Relaxed structures: Pb6Cd2SeTe7

One point defect at a time was put into Pb6Cd2SeTe7: Cd vacancy (next to 6 Te); Te-on-Pb antisite (site 5 of 6); Cd-on-Pb antisite (site 6 of 6). The perfect cell has 32 atoms. Its lattice was held, and the atoms relaxed.

A neutral Cd vacancy (next to 6 Te) in Pb6Cd2SeTe7 (Pm), 32-atom cell, relaxed in r2SCAN:
31
Lattice="0 -9.0124 0 11.0418 0 0.0079 -3.6731 4.5062 10.4292" pbc="T T T"
Pb 5.587 0 0.084
Se 10.879 -4.506 0.157
Se 10.873 0 0.177
Cd 9.355 -6.77 1.196
Cd 9.355 -2.242 1.196
Te 3.641 -6.784 1.369
Te 3.641 -2.229 1.369
Te 7.543 0 2.485
Pb 1.567 -4.506 2.635
Te 7.625 -4.506 2.614
Pb 1.626 0 2.578
Pb 5.705 -6.776 3.846
Pb 5.705 -2.237 3.846
Te -0.196 -6.737 3.911
Te -0.196 -2.276 3.911
Te 3.714 -4.506 5.223
Cd 9.197 -4.506 5.193
Te 3.721 0 5.231
Pb 1.831 -2.255 6.485
Te 7.484 -2.283 6.479
Pb 1.831 2.255 6.485
Te 7.484 2.283 6.479
Te -0.203 -4.506 7.747
Pb 5.689 -4.506 7.757
Pb 5.639 0 7.817
Te -0.092 0 7.896
Pb -1.929 -2.235 9.207
Te 3.775 -2.229 9.224
Pb -1.929 2.235 9.207
Te 3.775 2.229 9.224
Pb 1.793 0 10.388

A neutral Cd vacancy (next to 6 Te) in Pb6Cd2SeTe7 (Pm), 32-atom cell, relaxed in PBEsol:
31
Lattice="0 -8.9025 0 10.8693 0 0.0144 -3.6095 4.4513 10.2736" pbc="T T T"
Se 10.709 -4.451 0.139
Pb 5.475 0 0.064
Se 10.71 0 0.151
Cd 9.177 -6.689 1.215
Cd 9.177 -2.214 1.215
Te 3.582 -6.683 1.358
Te 3.582 -2.22 1.358
Te 7.467 0 2.447
Te 7.527 -4.451 2.531
Pb 1.548 -4.451 2.64
Pb 1.625 0 2.571
Pb 5.607 -6.689 3.804
Pb 5.607 -2.214 3.804
Te -0.224 -6.684 3.871
Te -0.224 -2.218 3.871
Te 3.673 -4.451 5.12
Cd 9.057 -4.451 5.11
Te 3.677 0 5.125
Pb 1.798 -2.223 6.437
Te 7.425 -2.232 6.358
Pb 1.798 2.223 6.437
Te 7.425 2.232 6.358
Pb 5.645 -4.451 7.644
Te -0.18 -4.451 7.65
Te -0.123 0 7.724
Pb 5.583 0 7.706
Pb -1.938 -2.21 9.118
Te 3.735 -2.216 9.058
Pb -1.938 2.21 9.118
Te 3.735 2.216 9.058
Pb 1.761 0 10.21

A neutral Te-on-Pb antisite (site 5 of 6) in Pb6Cd2SeTe7 (Pm), 32-atom cell, relaxed in r2SCAN:
32
Lattice="0 -9.0124 0 11.0418 0 0.0079 -3.6731 4.5062 10.4292" pbc="T T T"
Se 10.775 -5.187 0.27
Te 3.57 -2.247 1.203
Te 3.729 -6.752 1.323
Cd 8.904 -6.635 1.388
Cd 9.125 -2.081 1.398
Pb 1.601 -4.572 2.5
Te 7.567 -4.338 2.599
Te 7.669 0.159 2.607
Pb 1.791 0.003 2.689
Pb 5.511 -6.687 3.879
Te -0.144 -2.255 3.854
Pb 5.462 -2.216 3.877
Te -0.061 -6.762 4.082
Te 3.731 -4.437 5.188
Cd 9.211 -4.45 5.19
Cd 9.202 0.001 5.197
Te 3.818 0.109 5.208
Te 7.559 -2.199 6.369
Pb 1.786 -2.181 6.548
Te 7.654 2.379 6.484
Pb 1.746 2.248 6.593
Te 0.1 -4.382 7.725
Pb 5.549 -4.471 7.816
Te -0.184 0.039 7.847
Pb 5.753 -0.019 8.066
Te 3.762 -2.205 9.102
Te -2.211 2.218 9.13
Pb -2.059 -2.415 9.241
Te 3.94 2.269 9.279
Pb 1.778 -4.534 10.351
Pb 1.813 0.05 10.405
Se -3.623 4.116 10.375

A neutral Te-on-Pb antisite (site 5 of 6) in Pb6Cd2SeTe7 (Pm), 32-atom cell, relaxed in PBEsol:
32
Lattice="0 -8.9025 0 10.8693 0 0.0144 -3.6095 4.4513 10.2736" pbc="T T T"
Se 10.565 -4.901 0.279
Te 3.471 -2.223 1.16
Te 3.634 -6.674 1.319
Cd 9.12 -2.222 1.3
Cd 8.886 -6.567 1.416
Pb 1.624 -4.488 2.512
Te 7.55 0.093 2.506
Te 7.409 -4.297 2.572
Pb 1.708 0.007 2.604
Pb 5.512 -6.654 3.811
Te -0.172 -2.234 3.845
Pb 5.407 -2.168 3.81
Te -0.121 -6.687 3.998
Cd -1.775 -4.421 5.136
Te 3.665 -4.394 5.116
Cd 9.058 -0.001 5.109
Te 3.714 0.118 5.15
Te 7.414 -2.181 6.26
Te 7.505 2.321 6.384
Pb 1.8 -2.187 6.451
Pb 1.745 2.257 6.508
Te 0.014 -4.31 7.644
Pb 5.521 -4.424 7.73
Pb 5.63 0.003 7.838
Te -0.227 0.053 7.753
Te 3.719 -2.187 9.004
Te -2.082 2.157 9.031
Pb -2.03 -2.292 9.127
Te 3.826 2.24 9.11
Pb 1.8 -4.456 10.211
Pb 1.825 0.024 10.268
Se -3.601 4.083 10.267

A neutral Cd-on-Pb antisite (site 6 of 6) in Pb6Cd2SeTe7 (Pm), 32-atom cell, relaxed in r2SCAN:
32
Lattice="0 -9.0124 0 11.0418 0 0.0079 -3.6731 4.5062 10.4292" pbc="T T T"
Se 10.88 -4.506 0.196
Se 10.877 0 0.19
Cd 9.352 -6.755 1.216
Cd 9.352 -2.257 1.216
Te 3.718 -6.671 1.315
Te 3.718 -2.341 1.315
Te 7.521 -4.506 2.466
Pb 1.73 0 2.531
Te 7.572 0 2.537
Pb 1.689 -4.506 2.557
Pb 5.667 -6.756 3.829
Pb 5.667 -2.257 3.829
Te -0.189 -6.784 3.963
Te -0.189 -2.228 3.963
Cd 9.116 -4.506 5.078
Cd 9.106 0 5.121
Te 3.731 0 5.222
Te 3.721 -4.506 5.267
Te 7.535 -2.263 6.441
Te 7.535 2.263 6.441
Pb 1.849 -2.247 6.507
Pb 1.849 2.247 6.507
Te -0.148 -4.506 7.816
Pb 5.587 0 7.85
Pb 5.542 -4.506 7.904
Te -0.038 0 7.987
Pb -1.931 -2.245 9.202
Pb -1.931 2.245 9.202
Te 3.74 -2.175 9.282
Te 3.74 2.175 9.282
Pb 1.799 -4.506 10.397
Cd 1.817 0 10.378

A neutral Cd-on-Pb antisite (site 6 of 6) in Pb6Cd2SeTe7 (Pm), 32-atom cell, relaxed in PBEsol:
32
Lattice="0 -8.9025 0 10.8693 0 0.0144 -3.6095 4.4513 10.2736" pbc="T T T"
Se 10.702 0 0.145
Se 10.699 -4.451 0.154
Cd 9.176 -6.675 1.242
Cd 9.176 -2.228 1.242
Te 3.665 -6.575 1.269
Te 3.665 -2.327 1.269
Te 7.427 -4.451 2.414
Pb 1.748 0 2.508
Te 7.491 0 2.5
Pb 1.681 -4.451 2.556
Pb 5.567 -6.678 3.785
Pb 5.567 -2.225 3.785
Te -0.188 -6.708 3.879
Te -0.188 -2.195 3.879
Cd 9.03 -4.451 5.031
Te 3.662 -4.451 5.148
Te 3.675 0 5.106
Cd 9.047 0 5.158
Te 7.41 -2.249 6.335
Te 7.41 2.249 6.335
Pb 1.812 -2.223 6.451
Pb 1.812 2.223 6.451
Te -0.162 -4.451 7.667
Pb 5.544 0 7.739
Pb 5.481 -4.451 7.796
Te -0.073 0 7.816
Pb -1.953 -2.22 9.104
Te 3.67 -2.138 9.128
Te 3.67 2.138 9.128
Pb -1.953 2.22 9.104
Pb 1.801 -4.451 10.262
Cd 1.824 0 10.253
